Relaxed structures: WMo3CrC5

In WMo3CrC5, every Cr atom was replaced by Ti or V. Each began in the structure of WMo3CrC5, and the atoms and the lattice relaxed within its symmetry.

WMo3CrC5 (Amm2), relaxed in PBEsol (VASP):
{"group": "Amm2", "cell": {"a": 2.782, "b": 2.862, "c": 24.663}, "sites": [["C", "2b", 0.5, 0, 0.0621], ["C", "2b", 0.5, 0, 0.2667], ["C", "2b", 0.5, 0, 0.4707], ["C", "2b", 0.5, 0, 0.6644], ["C", "2b", 0.5, 0, 0.8693], ["Cr", "2a", 0, 0, 0.0001], ["Mo", "2a", 0, 0, 0.4037], ["Mo", "2a", 0, 0, 0.5961], ["Mo", "2a", 0, 0, 0.8013], ["W", "2a", 0, 0, 0.1989]]}

WMo3TiC5 (Amm2), relaxed in PBEsol (VASP):
{"group": "Amm2", "cell": {"a": 2.8, "b": 2.909, "c": 25.215}, "sites": [["C", "2b", 0.5, 0, 0.0691], ["C", "2b", 0.5, 0, 0.2667], ["C", "2b", 0.5, 0, 0.4643], ["C", "2b", 0.5, 0, 0.6676], ["C", "2b", 0.5, 0, 0.8659], ["Mo", "2a", 0, 0, 0.3997], ["Mo", "2a", 0, 0, 0.6008], ["Mo", "2a", 0, 0, 0.7999], ["Ti", "2a", 0, 0, 0.9989], ["W", "2a", 0, 0, 0.2005]]}

WMo3VC5 (Amm2), relaxed in PBEsol (VASP):
{"group": "Amm2", "cell": {"a": 2.792, "b": 2.88, "c": 24.845}, "sites": [["C", "2b", 0.5, 0, 0.064], ["C", "2b", 0.5, 0, 0.2669], ["C", "2b", 0.5, 0, 0.4686], ["C", "2b", 0.5, 0, 0.6658], ["C", "2b", 0.5, 0, 0.8681], ["Mo", "2a", 0, 0, 0.4023], ["Mo", "2a", 0, 0, 0.5976], ["Mo", "2a", 0, 0, 0.801], ["V", "2a", 0, 0, 0.9995], ["W", "2a", 0, 0, 0.1996]]}

WMo3TiC5 (Amm2), held on the lattice of WMo3CrC5, relaxed in r2SCAN (VASP):
{"group": "Amm2", "cell": {"a": 2.795, "b": 2.883, "c": 24.834}, "sites": [["C", "2b", 0.5, 0, 0.0686], ["C", "2b", 0.5, 0, 0.2667], ["C", "2b", 0.5, 0, 0.4651], ["C", "2b", 0.5, 0, 0.6674], ["C", "2b", 0.5, 0, 0.8662], ["Mo", "2a", 0, 0, 0.3999], ["Mo", "2a", 0, 0, 0.6006], ["Mo", "2a", 0, 0, 0.8], ["Ti", "2a", 0, 0, 0.9986], ["W", "2a", 0, 0, 0.2004]]}

WMo3TiC5 (Amm2), held on the lattice of WMo3CrC5, relaxed in PBEsol (VASP):
{"group": "Amm2", "cell": {"a": 2.782, "b": 2.862, "c": 24.663}, "sites": [["C", "2b", 0.5, 0, 0.0684], ["C", "2b", 0.5, 0, 0.2668], ["C", "2b", 0.5, 0, 0.4651], ["C", "2b", 0.5, 0, 0.6671], ["C", "2b", 0.5, 0, 0.8663], ["Mo", "2a", 0, 0, 0.4001], ["Mo", "2a", 0, 0, 0.6001], ["Mo", "2a", 0, 0, 0.8001], ["Ti", "2a", 0, 0, 0.9991], ["W", "2a", 0, 0, 0.2002]]}
